Orthorhombic Ag2Au2OSe from first principles

Ag2Au2OSe was modelled from Ag2Au2SSe (Cm; itself made from AgCuS by substitution) by replacing S by O.

Structure relaxed by PBE in the program VASP. Relaxed separately: the machine-learned potential SevenNet-0.

Computing times, on virtual CPUs of a shared server
Method | k-points | One run
PBE (VASP) | 10×10×5 | 4.2 min on 1 CPU
SevenNet-0 | n/a | under 1 s on 1 CPU
One run is the wall time to compute the 6-atom cell from scratch, at fixed geometry with those k-points, plus any analysis of its bands, orbitals and charges, which differs between methods.

A machine-learned potential finds that this structure, once disturbed, distorts and gains at least 58 meV per atom. The density of states is a broadened average over interpolated bands, and can be 20% or more from the value at the Fermi level itself.

Property | PBE | SevenNet-0
Formation energy (eV/atom) | 0.033 | 0.017
Volume per atom (Å³) | 21.96 | 21.55
Bulk modulus (GPa) | n/a | 46
Density of states at E_F (states/eV per atom) | 0.08 | n/a

It has no band gap in PBE.

At 0 K, SevenNet-0 finds it unstable, with imaginary vibration in a supercell of 48 atoms (down to 71i cm⁻¹). In PBE it is unstable against its elements.

Orthorhombic, Amm2 (No. 38), with a = 7.765 Å, b = 4.055 Å, c = 8.372 Å
O 2a (0, 0, 0.874)
Se 2b (1/2, 0, 0.205)
Ag 4c (0.220, 0, 0.044)
Au 2b (1/2, 0, 0.504), 2a (0, 0, 0.328)